Relaxed structures: Sc4TiIr5

Films of Sc4TiIr5 with (110) faces were cut to different thicknesses. Each has the bulk's composition, and bare surfaces. The in-plane lattice was held at the bulk's, and all atoms relaxed.

Sc4TiIr5 (P4/mmm), relaxed in PBEsol:
{"group": "P4/mmm", "cell": {"a": 3.092, "c": 16.647}, "sites": [["Ir", "1d", 0.5, 0.5, 0.5], ["Ir", "2h", 0.5, 0.5, 0.0913], ["Ir", "2h", 0.5, 0.5, 0.2974], ["Sc", "2g", 0, 0, 0.1984], ["Sc", "2g", 0, 0, 0.3994], ["Ti", "1a", 0, 0, 0]]}

The (110) surface of Sc4TiIr5 (P4/mmm), 4.4 Å film, relaxed in r2SCAN:
20
Lattice="16.7495 0 0 0 4.4076 0 0 0 15.1794" pbc="T T F"
Sc 3.295 2.204 6.404
Sc 6.676 2.204 6.408
Sc 10.074 2.204 6.408
Sc 13.454 2.204 6.404
Ti 0 2.204 6.503
Ir 4.952 0 6.642
Ir 8.375 0 6.649
Ir 11.798 0 6.642
Ir 1.479 0 6.651
Ir 15.271 0 6.651
Ir 1.479 2.204 8.528
Ir 4.952 2.204 8.538
Ir 8.375 2.204 8.53
Ir 11.798 2.204 8.538
Ir 15.271 2.204 8.528
Ti 0 0 8.676
Sc 3.295 0 8.776
Sc 6.676 0 8.771
Sc 10.074 0 8.771
Sc 13.454 0 8.776

The (110) surface of Sc4TiIr5 (P4/mmm), 4.4 Å film, relaxed in PBEsol:
20
Lattice="16.6462 0 0 0 4.3726 0 0 0 15.1794" pbc="T T F"
Sc 3.278 2.186 6.402
Sc 6.636 2.186 6.407
Sc 10.01 2.186 6.407
Sc 13.368 2.186 6.402
Ti 0 2.186 6.504
Ir 1.48 0 6.664
Ir 4.921 0 6.663
Ir 8.323 0 6.671
Ir 11.725 0 6.663
Ir 15.166 0 6.664
Ir 1.48 2.186 8.515
Ir 4.921 2.186 8.517
Ir 8.323 2.186 8.509
Ir 11.725 2.186 8.517
Ir 15.166 2.186 8.515
Ti 0 0 8.675
Sc 3.278 0 8.777
Sc 6.636 0 8.773
Sc 10.01 0 8.773
Sc 13.368 0 8.777

The (110) surface of Sc4TiIr5 (P4/mmm), 6.5 Å film, relaxed in r2SCAN:
30
Lattice="16.7495 0 0 0 4.4076 0 0 0 17.3587" pbc="T T F"
Sc 3.301 2.204 6.313
Sc 6.68 2.204 6.343
Sc 10.069 2.204 6.343
Sc 13.449 2.204 6.313
Ti 0 2.204 6.524
Ir 1.485 0 6.631
Ir 4.967 0 6.566
Ir 8.375 0 6.575
Ir 11.782 0 6.566
Ir 15.265 0 6.631
Ti 0 0 8.679
Sc 3.335 0 8.679
Sc 6.682 0 8.679
Sc 10.067 0 8.679
Sc 13.415 0 8.679
Ir 1.54 2.204 8.679
Ir 4.963 2.204 8.679
Ir 8.375 2.204 8.679
Ir 11.786 2.204 8.679
Ir 15.209 2.204 8.679
Ir 1.485 0 10.728
Ir 15.265 0 10.728
Ir 4.967 0 10.793
Ir 8.375 0 10.784
Ir 11.782 0 10.793
Ti 0 2.204 10.835
Sc 3.301 2.204 11.046
Sc 6.68 2.204 11.016
Sc 10.069 2.204 11.016
Sc 13.449 2.204 11.046

The (110) surface of Sc4TiIr5 (P4/mmm), 6.5 Å film, relaxed in PBEsol:
30
Lattice="16.6462 0 0 0 4.3726 0 0 0 17.3587" pbc="T T F"
Sc 3.281 2.186 6.332
Sc 13.365 2.186 6.332
Sc 6.637 2.186 6.365
Sc 10.009 2.186 6.365
Ti 0 2.186 6.54
Ir 1.483 0 6.645
Ir 4.938 0 6.586
Ir 8.323 0 6.597
Ir 11.708 0 6.586
Ir 15.164 0 6.645
Ti 0 0 8.679
Sc 3.313 0 8.679
Sc 6.638 0 8.679
Sc 10.008 0 8.679
Sc 13.333 0 8.679
Ir 1.541 2.186 8.679
Ir 4.932 2.186 8.679
Ir 8.323 2.186 8.679
Ir 11.715 2.186 8.679
Ir 15.105 2.186 8.679
Ir 1.483 0 10.714
Ir 15.164 0 10.714
Ir 4.938 0 10.772
Ir 8.323 0 10.762
Ir 11.708 0 10.772
Ti 0 2.186 10.818
Sc 3.281 2.186 11.027
Sc 6.637 2.186 10.994
Sc 10.009 2.186 10.994
Sc 13.365 2.186 11.027

The (110) surface of Sc4TiIr5 (P4/mmm), 8.7 Å film, relaxed in r2SCAN:
40
Lattice="16.7495 0 0 0 4.4076 0 0 0 19.5381" pbc="T T F"
Sc 3.266 2.204 6.288
Sc 6.678 2.204 6.303
Sc 10.072 2.204 6.303
Sc 13.484 2.204 6.288
Ti 0 2.204 6.484
Ir 4.965 0 6.558
Ir 8.375 0 6.56
Ir 11.785 0 6.558
Ir 1.481 0 6.651
Ir 15.269 0 6.651
Sc 3.336 0 8.637
Sc 6.687 0 8.637
Sc 10.063 0 8.637
Sc 13.413 0 8.637
Ir 4.982 2.204 8.624
Ir 8.375 2.204 8.631
Ir 11.768 2.204 8.624
Ti 0 0 8.674
Ir 1.533 2.204 8.669
Ir 15.217 2.204 8.669
Ir 1.533 0 10.869
Ir 4.982 0 10.914
Ir 8.375 0 10.907
Ir 11.768 0 10.914
Ir 15.217 0 10.869
Ti 0 2.204 10.864
Sc 3.336 2.204 10.901
Sc 6.687 2.204 10.901
Sc 10.063 2.204 10.901
Sc 13.413 2.204 10.901
Ir 1.481 2.204 12.887
Ir 15.269 2.204 12.887
Ir 4.965 2.204 12.98
Ir 8.375 2.204 12.979
Ir 11.785 2.204 12.98
Ti 0 0 13.054
Sc 6.678 0 13.235
Sc 10.072 0 13.235
Sc 3.266 0 13.25
Sc 13.484 0 13.25

The (110) surface of Sc4TiIr5 (P4/mmm), 8.7 Å film, relaxed in PBEsol:
40
Lattice="16.6462 0 0 0 4.3726 0 0 0 19.5381" pbc="T T F"
Sc 3.253 2.186 6.314
Sc 6.639 2.186 6.331
Sc 10.007 2.186 6.331
Sc 13.393 2.186 6.314
Ti 0 2.186 6.516
Ir 4.936 0 6.588
Ir 8.323 0 6.591
Ir 11.71 0 6.588
Ir 1.478 0 6.673
Ir 15.168 0 6.673
Sc 3.318 0 8.65
Sc 13.328 0 8.65
Ir 4.952 2.186 8.631
Ir 8.323 2.186 8.639
Ir 11.694 2.186 8.631
Ti 0 0 8.687
Sc 6.646 0 8.651
Sc 10.001 0 8.651
Ir 1.532 2.186 8.676
Ir 15.114 2.186 8.676
Ir 1.532 0 10.862
Ir 4.952 0 10.908
Ir 8.323 0 10.899
Ir 11.694 0 10.908
Ir 15.114 0 10.862
Ti 0 2.186 10.851
Sc 3.318 2.186 10.888
Sc 6.646 2.186 10.887
Sc 10.001 2.186 10.887
Sc 13.328 2.186 10.888
Ir 1.478 2.186 12.866
Ir 8.323 2.186 12.947
Ir 15.168 2.186 12.866
Ti 0 0 13.023
Ir 4.936 2.186 12.95
Ir 11.71 2.186 12.95
Sc 3.253 0 13.224
Sc 6.639 0 13.207
Sc 10.007 0 13.207
Sc 13.393 0 13.224
